Crystal record: V3Mn2SbAs3 (P2/m)

The starting structure is that of Ti2W3As4 (P2/m), with Ti replaced by Mn, the As on one of its sites replaced by Sb, and W replaced by V.

VASP relaxed the atoms and the lattice in PBE, with PBE PAW potentials (V_pv, Mn_pv, As, Sb), a 520 eV cutoff, Gaussian smearing of 0.1 eV and 3×8×3 k-points along the computed cell's own vectors. The spins are collinear and spin–orbit coupling is left out, so no moment has an orbital part. An atom's moment is the part within a sphere round it, so the atoms' moments needn't add up to the cell's. In a test, such moments on V to Ni lay typically 0.2 to 0.4 μB from measured ordered moments. In a test, a search of spin orders like the one below ended with antiparallel spins for three in four known antiferromagnets, and with parallel ones for seven in eight ferromagnets.

Computing times, on virtual CPUs of a shared Intel Xeon server
Method | k-points | Work | Runs | Total CPU time
PBE (VASP) | 3×8×3 | 1 cell of 18 atoms, relaxed | 10 | 6.7 h
A total includes any relaxation, mostly from another method's geometry, and further runs for band edges, spin states, other properties or references, whose cells and meshes can differ.

The PBE formation energy is against the pure elements, each relaxed by the same method, and has no fitted corrections. In a test on known compounds, such values lay typically 0.05 eV per atom from measured enthalpies, and over 0.18 in one case of ten. It doesn't show whether the crystal is stable against other compounds.

Net spin moment of the 18-atom cell: PBE gives 0.02 μB
Formation energy: PBE gives −0.321 eV/atom
Volume: PBE gives 16.26 Å³ per atom

In PBE the state given has antiparallel spins that cancel, and no gap or one of under 0.1 eV. Its spins started with sizes of 4 μB on Mn. The crystal was first relaxed from a start with parallel spins, and two other patterns of signs were then tried at that geometry. The lower lay 81 meV per atom of Mn below the first state, so it was relaxed in its turn and is the one given. The first had antiparallel spins that don't cancel, with a net moment of 6.53 μB for this cell. An order that wasn't tried may lie lower. The relaxation kept the symmetry of the atoms and their starting spins. Any distortions of under 0.02 Å were then averaged out.

The crystal is monoclinic (P2/m). Its 18-atom cell in fractional coordinates:
a, b, c = 9.246, 3.293, 9.616 Å; α, β, γ = 90°, 89.23°, 90°
V 0 0 0
V 0.683 0 0.3745
V 0.1115 0.5 0.1773
V 0.8885 0.5 0.8227
V 0.317 0 0.6255
V 0.5 0.5 0.5
Mn 0.6267 0 0.7053
Mn 0.7911 0.5 0.1194
Mn 0.2089 0.5 0.8806
Mn 0.3733 0 0.2947
As 0.719 0 0.9443
As 0.551 0.5 0.2243
As 0.9264 0 0.2629
As 0.0736 0 0.7371
As 0.449 0.5 0.7757
As 0.281 0 0.0557
Sb 0.1938 0.5 0.4412
Sb 0.8062 0.5 0.5588

Spin moments in μB, in the same order of atoms:
PBE: 0.55 0.59 −0.64 −0.64 0.59 −0.66 2.48 −2.35 −2.35 2.48 0.02 −0.03 0.03 0.03 −0.03 0.02 −0.03 −0.03